Relaxed structures: Mg4Zn3O7

Biaxial strain was applied to Mg4Zn3O7 in the (0001) plane. Positive strain is tensile. Indices refer to the conventional cell of the ordered crystal (R-3m). On the cubic axes of the simpler crystal in which Mg and Zn aren't told apart, (0001) is of the type {111}. The atoms and the rest of the lattice relaxed, so that the only stress is the imposed one.

Mg4Zn3O7 (R-3m), relaxed in r2SCAN (VASP):
{"group": "R-3m", "cell": {"a": 2.993, "c": 51.263}, "sites": [["Mg", "6c", 0, 0, 0.2857], ["Mg", "6c", 0, 0, 0.4281], ["O", "3b", 0, 0, 0.5], ["O", "6c", 0, 0, 0.0712], ["O", "6c", 0, 0, 0.2156], ["O", "6c", 0, 0, 0.3579], ["Zn", "3a", 0, 0, 0], ["Zn", "6c", 0, 0, 0.1424]]}

Mg4Zn3O7 (R-3m), relaxed in PBEsol (VASP):
{"group": "R-3m", "cell": {"a": 3.0, "c": 51.275}, "sites": [["Mg", "6c", 0, 0, 0.2858], ["Mg", "6c", 0, 0, 0.4282], ["O", "3b", 0, 0, 0.5], ["O", "6c", 0, 0, 0.0712], ["O", "6c", 0, 0, 0.2154], ["O", "6c", 0, 0, 0.3578], ["Zn", "3a", 0, 0, 0], ["Zn", "6c", 0, 0, 0.1424]]}

Mg4Zn3O7 (R-3m), -1% biaxial strain in the (0001) plane, relaxed in r2SCAN (VASP):
{"group": "R-3m", "cell": {"a": 2.963, "c": 51.547}, "sites": [["Mg", "6c", 0, 0, 0.2857], ["Mg", "6c", 0, 0, 0.428], ["O", "3b", 0, 0, 0.5], ["O", "6c", 0, 0, 0.0711], ["O", "6c", 0, 0, 0.2157], ["O", "6c", 0, 0, 0.358], ["Zn", "3a", 0, 0, 0], ["Zn", "6c", 0, 0, 0.1423]]}

Mg4Zn3O7 (R-3m), -1% biaxial strain in the (0001) plane, relaxed in PBEsol (VASP):
{"group": "R-3m", "cell": {"a": 2.97, "c": 51.575}, "sites": [["Mg", "6c", 0, 0, 0.2857], ["Mg", "6c", 0, 0, 0.4281], ["O", "3b", 0, 0, 0.5], ["O", "6c", 0, 0, 0.0712], ["O", "6c", 0, 0, 0.2155], ["O", "6c", 0, 0, 0.3579], ["Zn", "3a", 0, 0, 0], ["Zn", "6c", 0, 0, 0.1424]]}

Mg4Zn3O7 (R-3m), -2% biaxial strain in the (0001) plane, relaxed in r2SCAN (VASP):
{"group": "R-3m", "cell": {"a": 2.933, "c": 51.828}, "sites": [["Mg", "6c", 0, 0, 0.2857], ["Mg", "6c", 0, 0, 0.4279], ["O", "3b", 0, 0, 0.5], ["O", "6c", 0, 0, 0.0711], ["O", "6c", 0, 0, 0.2158], ["O", "6c", 0, 0, 0.358], ["Zn", "3a", 0, 0, 0], ["Zn", "6c", 0, 0, 0.1422]]}

Mg4Zn3O7 (R-3m), -2% biaxial strain in the (0001) plane, relaxed in PBEsol (VASP):
{"group": "R-3m", "cell": {"a": 2.94, "c": 51.875}, "sites": [["Mg", "6c", 0, 0, 0.2857], ["Mg", "6c", 0, 0, 0.428], ["O", "3b", 0, 0, 0.5], ["O", "6c", 0, 0, 0.0712], ["O", "6c", 0, 0, 0.2156], ["O", "6c", 0, 0, 0.3579], ["Zn", "3a", 0, 0, 0], ["Zn", "6c", 0, 0, 0.1423]]}

Mg4Zn3O7 (R-3m), -3% biaxial strain in the (0001) plane, relaxed in r2SCAN (VASP):
{"group": "R-3m", "cell": {"a": 2.903, "c": 52.109}, "sites": [["Mg", "6c", 0, 0, 0.2857], ["Mg", "6c", 0, 0, 0.4278], ["O", "3b", 0, 0, 0.5], ["O", "6c", 0, 0, 0.0711], ["O", "6c", 0, 0, 0.2159], ["O", "6c", 0, 0, 0.3581], ["Zn", "3a", 0, 0, 0], ["Zn", "6c", 0, 0, 0.1422]]}

Mg4Zn3O7 (R-3m), -3% biaxial strain in the (0001) plane, relaxed in PBEsol (VASP):
{"group": "R-3m", "cell": {"a": 2.91, "c": 52.179}, "sites": [["Mg", "6c", 0, 0, 0.2857], ["Mg", "6c", 0, 0, 0.428], ["O", "3b", 0, 0, 0.5], ["O", "6c", 0, 0, 0.0711], ["O", "6c", 0, 0, 0.2157], ["O", "6c", 0, 0, 0.358], ["Zn", "3a", 0, 0, 0], ["Zn", "6c", 0, 0, 0.1422]]}

Mg4Zn3O7 (R-3m), -3% biaxial strain in the (0001) plane, other dimensions held, relaxed in r2SCAN (VASP):
{"group": "R-3m", "cell": {"a": 2.903, "c": 51.264}, "sites": [["Mg", "6c", 0, 0, 0.2857], ["Mg", "6c", 0, 0, 0.4279], ["O", "3b", 0, 0, 0.5], ["O", "6c", 0, 0, 0.0711], ["O", "6c", 0, 0, 0.2159], ["O", "6c", 0, 0, 0.358], ["Zn", "3a", 0, 0, 0], ["Zn", "6c", 0, 0, 0.1422]]}

Mg4Zn3O7 (R-3m), -3% biaxial strain in the (0001) plane, other dimensions held, relaxed in PBEsol (VASP):
{"group": "R-3m", "cell": {"a": 2.91, "c": 51.275}, "sites": [["Mg", "6c", 0, 0, 0.2857], ["Mg", "6c", 0, 0, 0.428], ["O", "3b", 0, 0, 0.5], ["O", "6c", 0, 0, 0.0711], ["O", "6c", 0, 0, 0.2157], ["O", "6c", 0, 0, 0.358], ["Zn", "3a", 0, 0, 0], ["Zn", "6c", 0, 0, 0.1423]]}
